Y2Ge2O5 (P-3m1)

Y2Ge2O5 was derived from Sc2Ge2O5 (P-3m1; itself made from Ge2Sb2Te5 by substitution) by replacing Sc by Y.

VASP relaxed the cell in rev-vdW-DF2, with PBE PAW potentials (O, Ge_d, Y_sv), a 520 eV cutoff, Gaussian smearing of 0.02 eV. That geometry also served for G0W0@PBE (VASP) and r2SCAN (GPAW).

Computing times, on virtual CPUs of a shared server
Method | k-points | One run
rev-vdW-DF2 (VASP) | 9×9×2 | not given
r2SCAN (GPAW) | 9×9×2 | 7.7 min on 4 CPUs
HSE06 (VASP) | 5×5×1 | not given
G0W0@PBE (VASP) | 4×4×1 | not given
One run is the wall time to compute the 9-atom cell from scratch, at fixed geometry with those k-points, plus any analysis of its bands, orbitals and charges, which differs between methods.

A machine-learned potential finds that this structure, once disturbed, distorts and gains at least 282 meV per atom. The G0W0@PBE gap is rough, as its k-mesh is coarse.

The crystal is trigonal (P-3m1). Its primitive cell in fractional coordinates:
a, b, c = 3.471, 3.471, 12.725 Å; α, β, γ = 90°, 90°, 120°
O 0 0 0
O 0.6667 0.3333 0.7871
O 0.3333 0.6667 0.2129
O 0.3333 0.6667 0.611
O 0.6667 0.3333 0.389
Y 0 0 0.6711
Y 0 0 0.3289
Ge 0.3333 0.6667 0.8954
Ge 0.6667 0.3333 0.1046

At 0 K, rev-vdW-DF2 finds it unstable, with imaginary vibration at the zone centre (down to 190i cm⁻¹).

Property | Method and value
Band gap (eV) | rev-vdW-DF2 gives 0.63, G0W0@PBE gives 1.04, r2SCAN gives 0.78
Formation energy (eV/atom) | rev-vdW-DF2 gives −2.334
Volume per atom (Å³) | rev-vdW-DF2 gives 14.75
Harmonic-mean electron mass (m_e) | rev-vdW-DF2 gives 0.422
Harmonic-mean hole mass (m_e) | rev-vdW-DF2 gives 1.63

In rev-vdW-DF2 the gap is indirect; the valence edge is mainly O p and Ge s; the conduction edge is mainly Ge p. The hybrid HSE06 in the program VASP disagrees on the band gap, giving 1.33 eV.